Monoclinic Ti4SSe7 from first principles

This crystal was built from Mo4SSe7 (Pm; itself made from MoSe2 by substitution) by replacing Mo by Ti.

PBE+D3(BJ): plane-wave DFT, gave the structure
r2SCAN: meta-GGA DFT, at the PBE+D3(BJ) geometry

Computing times, on virtual CPUs of a shared Intel Xeon (Granite Rapids) server
Method | k-points | One run
PBE+D3(BJ) | 6×9×3 | 2.8 min on 2 CPUs
r2SCAN | 6×9×3 | 5.4 min on 1 CPU
One run is the wall time to compute the 12-atom cell from scratch, at fixed geometry with those k-points, plus any analysis of its bands, orbitals and charges, which differs between methods.

The density of states is a broadened average over interpolated bands, and can be 20% or more from the value at the Fermi level itself. The formation energy's elemental references include the S8 molecule.

Property | PBE+D3(BJ) | r2SCAN
Formation energy (eV/atom) | −1.029 | n/a
Volume per atom (Å³) | 20.81 | n/a
Density of states within 0.4 eV of E_F (states/eV per atom) | 0.41 | 0.25

It has no band gap in PBE+D3(BJ), and the states at the Fermi level are mainly Ti d and Se p. The tight-binding model GFN1-xTB has no result, as it relaxes the crystal to another structure.

data_Ti4SSe7
_symmetry_space_group_name_H-M 'Pm'
_symmetry_Int_Tables_number 6
_cell_length_a 5.944
_cell_length_b 3.433
_cell_length_c 12.238
_cell_angle_alpha 90
_cell_angle_beta 90.03
_cell_angle_gamma 90
loop_
_atom_site_label
_atom_site_fract_x
_atom_site_fract_y
_atom_site_fract_z
S1 0.6665 0.5 0.8719
Se1 0.8331 0 0.1164
Se2 0.6684 0.5 0.6191
Se3 0.8324 0 0.3803
Se4 0.3324 0.5 0.1173
Se5 0.1647 0 0.6224
Se6 0.3336 0.5 0.3809
Se7 0.1692 0 0.8843
Ti1 0.6663 0.5 0.2473
Ti2 0.8297 0 0.7577
Ti3 0.166 0 0.2501
Ti4 0.3377 0.5 0.7523